Relaxed structures: Al2PAs

In Al2PAs, one P atom in 8 (site 1 of 2) was replaced by C, Si or Ge. All runs used one cell of 32 atoms, in which the atoms and the lattice relaxed.

C substituting for P (site 1 of 2) in Al2PAs (R3), 1 in 8, relaxed in r2SCAN:
32
Lattice="-4.7571 -2.785 7.7928 -0.0155 -5.5574 -7.7977 4.7737 -2.7767 7.8059" pbc="T T T"
Al -0.039 -5.583 -5.93
As 0.044 -5.485 -3.541
Al -1.505 -7.407 -0.661
Al -0.785 -3.317 -0.676
Al 2.31 -5.934 -0.618
P -0.037 -5.554 -0.214
As -2.371 -8.539 1.38
As 3.748 -6.145 1.403
As -1.375 -2.026 1.376
Al -0.397 -5.532 2.113
P 0.971 -7.652 2.497
C -2.37 -5.264 2.532
P 1.256 -3.614 2.467
Al -2.435 -3.408 3.174
Al -0.803 -8.929 3.27
Al 3.209 -4.599 3.269
Al -3.072 -6.227 4.164
Al 2.31 -7.994 4.515
Al 0.953 -2.266 4.465
As -1.364 -7.554 5.266
As 2.4 -5.724 5.297
As -1.027 -3.39 5.259
Al 0.014 -5.57 5.816
P -3.679 -4.97 6.297
P 2.399 -2.569 6.405
P 1.337 -9.095 6.474
As 0.052 -5.639 8.213
Al -2.44 -5.255 8.382
Al 1.472 -3.568 8.417
Al 1.168 -7.945 8.736
P 0.022 -5.592 11.466
Al 0.051 -5.56 13.803

C substituting for P (site 1 of 2) in Al2PAs (R3), 1 in 8, relaxed in PBEsol:
32
Lattice="-4.7309 -2.7722 7.7545 -0.0142 -5.525 -7.7563 4.7447 -2.7639 7.766" pbc="T T T"
Al -0.041 -5.554 -5.882
As 0.048 -5.44 -3.472
Al -1.493 -7.364 -0.664
Al -0.769 -3.3 -0.676
Al 2.291 -5.906 -0.619
P -0.036 -5.526 -0.212
As -2.358 -8.48 1.375
As 3.711 -6.12 1.398
As -1.366 -2.019 1.369
Al -0.396 -5.512 2.123
P 1.216 -3.593 2.435
P 0.983 -7.584 2.475
C -2.355 -5.246 2.517
Al -0.793 -8.888 3.249
Al 3.189 -4.564 3.245
Al -2.428 -3.386 3.153
Al -3.061 -6.197 4.132
Al 0.968 -2.245 4.421
Al 2.289 -7.956 4.489
As -1.342 -7.528 5.245
As -1.029 -3.372 5.226
As 2.385 -5.671 5.276
Al 0.007 -5.538 5.805
P -3.628 -4.941 6.242
P 1.302 -9.026 6.442
P 2.385 -2.585 6.358
As 0.052 -5.628 8.22
Al -2.432 -5.245 8.329
Al 1.437 -3.539 8.364
Al 1.179 -7.923 8.685
P 0.025 -5.564 11.415
Al 0.055 -5.537 13.766

C substituting for P (site 1 of 2) in Al2PAs (R3), 1 in 8, relaxed in r2SCAN+rVV10:
32
Lattice="-4.746 -2.779 7.7759 -0.0158 -5.5428 -7.7801 4.7629 -2.7706 7.7892" pbc="T T T"
Al -0.039 -5.569 -5.917
As 0.044 -5.469 -3.528
Al -1.5 -7.39 -0.658
Al -0.784 -3.31 -0.673
Al 2.305 -5.917 -0.615
P -0.037 -5.541 -0.213
As -2.366 -8.517 1.378
As 3.737 -6.131 1.401
As -1.372 -2.021 1.374
Al -0.395 -5.52 2.113
P 0.971 -7.63 2.492
C -2.365 -5.253 2.526
P 1.25 -3.606 2.46
Al -2.429 -3.397 3.168
Al -0.803 -8.908 3.264
Al 3.204 -4.588 3.263
Al -3.069 -6.212 4.154
Al 2.305 -7.979 4.505
Al 0.956 -2.258 4.452
As -1.025 -3.381 5.246
As -1.36 -7.537 5.256
As 2.395 -5.709 5.286
Al 0.013 -5.556 5.802
P -3.667 -4.959 6.281
P 2.394 -2.567 6.39
P 1.331 -9.07 6.461
As 0.052 -5.628 8.198
Al -2.434 -5.247 8.362
Al 1.463 -3.559 8.397
Al 1.169 -7.926 8.715
P 0.023 -5.578 11.442
Al 0.052 -5.548 13.78

Si substituting for P (site 1 of 2) in Al2PAs (R3), 1 in 8, relaxed in r2SCAN:
32
Lattice="-4.8728 -2.7902 7.9438 0.0101 -5.5197 -7.9164 4.8674 -2.7988 7.9376" pbc="T T T"
Al -0.013 -5.526 -5.984
As -0.007 -5.542 -3.583
Al -1.541 -7.337 -0.646
Al 2.381 -5.935 -0.635
Al -0.839 -3.334 -0.624
P 0.033 -5.548 -0.221
As 3.815 -6.135 1.401
As -1.39 -2.044 1.435
As -2.417 -8.352 1.49
Al 0.062 -5.538 2.129
Si -2.403 -5.527 2.483
P 1.079 -7.733 2.556
P 1.436 -3.549 2.556
Al 3.349 -4.623 3.323
Al -2.518 -3.224 3.338
Al -0.801 -8.853 3.354
Al 2.383 -8.024 4.581
Al -3.356 -6.335 4.644
Al 0.936 -2.329 4.596
As -1.401 -7.553 5.399
As 2.45 -5.752 5.391
As -1.081 -3.39 5.375
Al -0.002 -5.566 5.878
P 1.376 -9.133 6.499
P 2.445 -2.611 6.51
P -3.853 -4.935 6.583
As -0.038 -5.522 8.276
Al 0.94 -7.834 8.519
Al -2.501 -5.164 8.587
Al 1.568 -3.622 8.558
P 0.003 -5.589 11.669
Al -0.017 -5.579 14.004

Si substituting for P (site 1 of 2) in Al2PAs (R3), 1 in 8, relaxed in PBEsol:
32
Lattice="-4.8475 -2.7728 7.8961 0.007 -5.4938 -7.8737 4.8448 -2.7793 7.8922" pbc="T T T"
Al -0.014 -5.503 -5.937
As -0.006 -5.514 -3.515
Al -1.54 -7.29 -0.649
Al 2.361 -5.899 -0.637
Al -0.84 -3.325 -0.624
P 0.028 -5.52 -0.221
As 3.787 -6.109 1.391
As -1.359 -2.048 1.438
As -2.407 -8.285 1.485
Al 0.067 -5.5 2.14
Si -2.389 -5.537 2.447
P 1.097 -7.673 2.522
P 1.416 -3.519 2.533
Al -0.791 -8.807 3.32
Al 3.343 -4.596 3.3
Al -2.511 -3.225 3.307
Al 2.367 -7.994 4.541
Al -3.352 -6.281 4.607
Al 0.934 -2.321 4.57
As -1.385 -7.515 5.361
As 2.44 -5.705 5.36
As -1.103 -3.38 5.351
Al -0.001 -5.533 5.845
P 1.341 -9.067 6.444
P -3.823 -4.893 6.535
P 2.435 -2.613 6.46
As -0.037 -5.484 8.261
Al 0.949 -7.778 8.456
Al -2.494 -5.134 8.529
Al 1.57 -3.593 8.502
P 0.007 -5.552 11.585
Al -0.019 -5.54 13.929

Si substituting for P (site 1 of 2) in Al2PAs (R3), 1 in 8, relaxed in r2SCAN+rVV10:
32
Lattice="-4.8614 -2.7832 7.9249 0.0103 -5.5051 -7.8971 4.8555 -2.7917 7.9183" pbc="T T T"
Al -0.013 -5.513 -5.971
As -0.006 -5.527 -3.571
Al -1.536 -7.321 -0.643
Al 2.375 -5.915 -0.632
Al -0.841 -3.328 -0.622
P 0.033 -5.535 -0.22
As 3.805 -6.12 1.397
As -1.385 -2.04 1.433
As -2.411 -8.328 1.489
Al 0.063 -5.522 2.13
P 1.078 -7.712 2.549
Si -2.397 -5.518 2.476
P 1.431 -3.538 2.549
Al -0.801 -8.833 3.346
Al 3.344 -4.614 3.316
Al -2.512 -3.214 3.329
Al 2.377 -8.009 4.569
Al -3.352 -6.316 4.633
Al 0.936 -2.321 4.585
As -1.397 -7.534 5.386
As 2.444 -5.736 5.378
As -1.081 -3.383 5.362
Al -0.002 -5.552 5.861
P 1.37 -9.108 6.483
P 2.439 -2.606 6.493
P -3.843 -4.921 6.568
As -0.039 -5.507 8.258
Al 0.94 -7.81 8.497
Al 1.562 -3.61 8.536
Al -2.495 -5.154 8.565
P 0.003 -5.575 11.64
Al -0.018 -5.564 13.974

Ge substituting for P (site 1 of 2) in Al2PAs (R3), 1 in 8, relaxed in r2SCAN:
32
Lattice="-4.874 -2.7877 7.9461 0.0103 -5.538 -7.9267 4.8684 -2.7963 7.9397" pbc="T T T"
Al -0.008 -5.539 -5.995
As -0.007 -5.56 -3.594
Al -1.541 -7.35 -0.645
Al 2.382 -5.953 -0.645
Al -0.843 -3.344 -0.622
P 0.037 -5.56 -0.229
As 3.814 -6.146 1.394
As -1.387 -2.042 1.436
As -2.418 -8.392 1.474
Al 0.086 -5.551 2.119
P 1.079 -7.752 2.549
Ge -2.399 -5.507 2.482
P 1.441 -3.557 2.556
Al -0.809 -8.862 3.346
Al 3.357 -4.63 3.32
Al -2.521 -3.182 3.357
Al 2.384 -8.035 4.576
Al 0.936 -2.332 4.596
Al -3.365 -6.35 4.654
As -1.402 -7.562 5.396
As 2.45 -5.762 5.387
As -1.082 -3.386 5.384
Al -0.005 -5.57 5.873
P 1.377 -9.15 6.49
P 2.444 -2.612 6.511
P -3.859 -4.942 6.584
As -0.038 -5.527 8.271
Al 0.928 -7.842 8.497
Al -2.502 -5.174 8.584
Al 1.567 -3.624 8.56
P -0.003 -5.58 11.672
Al -0.018 -5.579 14.007

Ge substituting for P (site 1 of 2) in Al2PAs (R3), 1 in 8, relaxed in PBEsol:
32
Lattice="-4.8504 -2.7702 7.8999 0.0087 -5.5125 -7.8848 4.8462 -2.7777 7.8947" pbc="T T T"
Al -0.007 -5.516 -5.952
As -0.006 -5.533 -3.529
Al -1.538 -7.304 -0.647
Al 2.364 -5.918 -0.647
Al -0.846 -3.336 -0.621
P 0.033 -5.531 -0.229
As 3.786 -6.121 1.384
As -1.356 -2.047 1.439
As -2.408 -8.328 1.467
Al 0.094 -5.514 2.129
Ge -2.384 -5.511 2.449
P 1.096 -7.696 2.517
P 1.424 -3.527 2.535
Al -0.801 -8.816 3.315
Al 3.353 -4.604 3.296
Al -2.515 -3.174 3.33
Al 2.37 -8.009 4.535
Al -3.361 -6.296 4.62
Al 0.933 -2.324 4.571
As -1.387 -7.525 5.359
As 2.441 -5.717 5.356
As -1.104 -3.376 5.363
Al -0.004 -5.539 5.838
P 1.344 -9.087 6.436
P -3.833 -4.9 6.539
P 2.435 -2.615 6.462
As -0.038 -5.488 8.255
Al 0.934 -7.786 8.433
Al -2.495 -5.147 8.527
Al 1.57 -3.596 8.504
P -0.001 -5.544 11.589
Al -0.022 -5.541 13.934

Ge substituting for P (site 1 of 2) in Al2PAs (R3), 1 in 8, relaxed in r2SCAN+rVV10:
32
Lattice="-4.8627 -2.7811 7.9279 0.0106 -5.523 -7.9076 4.8564 -2.7896 7.921" pbc="T T T"
Al -0.008 -5.526 -5.983
As -0.006 -5.544 -3.582
Al -1.535 -7.334 -0.642
Al 2.377 -5.933 -0.642
Al -0.844 -3.338 -0.62
P 0.036 -5.546 -0.227
As 3.804 -6.131 1.391
As -1.382 -2.039 1.434
As -2.412 -8.367 1.473
Al 0.086 -5.535 2.12
P 1.078 -7.73 2.543
Ge -2.394 -5.497 2.475
P 1.436 -3.546 2.55
Al -0.809 -8.841 3.339
Al 3.351 -4.621 3.313
Al -2.515 -3.173 3.348
Al 2.378 -8.019 4.564
Al -3.36 -6.33 4.643
Al 0.936 -2.324 4.585
As -1.398 -7.543 5.384
As 2.444 -5.746 5.375
As -1.082 -3.379 5.371
Al -0.005 -5.556 5.856
P 1.372 -9.125 6.476
P 2.438 -2.607 6.495
P -3.849 -4.928 6.57
As -0.039 -5.512 8.254
Al 0.928 -7.818 8.477
Al 1.561 -3.613 8.538
Al -2.496 -5.164 8.563
P -0.003 -5.568 11.643
Al -0.02 -5.565 13.978
